Sc6AsP2Sb3 (C2/m)

This crystal was built from Sc2AsSb (R-3m; itself made from NpAs by substitution) by replacing 66.7% of the As by P in an ordered pattern.

Method
r2SCAN: meta-GGA DFT, gave the structure
HSEsol+SOC: hybrid DFT, relaxed for itself
PBEsol: plane-wave DFT, relaxed for itself

Computing times, on virtual CPUs of a shared AMD EPYC server
Method | k-points | One run
r2SCAN | 6×6×5 | 1.9 min on 1 CPU
PBEsol | 6×6×5 | 61 s on 1 CPU
r2SCAN+SOC | 6×6×5 | 2.6 min on 4 CPUs
HSEsol+SOC | 6×6×5 | 9.6 min on 16 CPUs
One run is the wall time to compute the 12-atom cell from scratch, at fixed geometry with those k-points, plus any analysis of its bands, orbitals and charges, which differs between methods.

The formation energy's elemental references include orthorhombic P. HSEsol+SOC tends to make a metal's bands too wide and its moments too large, so a GGA is often nearer to measurement. HSEsol is HSE06's screened hybrid on PBEsol in place of PBE. The density of states is a broadened average over interpolated bands, and can be 20% or more from the value at the Fermi level itself.

Properties
Formation energy (eV/atom): r2SCAN gives −1.378, PBEsol gives −1.229
Volume per atom (Å³): r2SCAN gives 22.19, HSEsol+SOC gives 21.45, PBEsol gives 21.34
Bulk modulus (GPa): PBEsol gives 85
Density of states within 0.4 eV of E_F (states/eV per atom): r2SCAN gives 0.20, HSEsol+SOC gives 0.15, PBEsol gives 0.28
Shear modulus (GPa): PBEsol gives 46
Debye temperature from elasticity (K): PBEsol gives 361

It has no band gap in r2SCAN, and the states at the Fermi level are mainly Sc d and Sb p. It has none in HSEsol+SOC either.

Stability
At 0 K, r2SCAN finds no imaginary vibration at the zone centre.

Structure
The crystal is monoclinic (C2/m). Its primitive cell in extended XYZ format, in Å:
12
Lattice="5.911 -3.4127 0.0013 5.9087 3.4087 0.0006 -1.9692 1.1369 6.606" pbc="T T T"
Sc 5.941 1.117 1.836
Sc 3.941 -2.24 1.822
Sc 1.939 1.118 1.821
Sc 0.031 0.017 4.785
Sc 3.94 -0.037 4.786
Sc 7.849 0.015 4.773
P 1.973 -1.135 3.304
P 5.909 -1.142 3.304
As 3.94 2.272 3.304
Sb 5.897 3.388 0.001
Sb 3.952 0.019 0.001
Sb 7.88 -0.003 0.001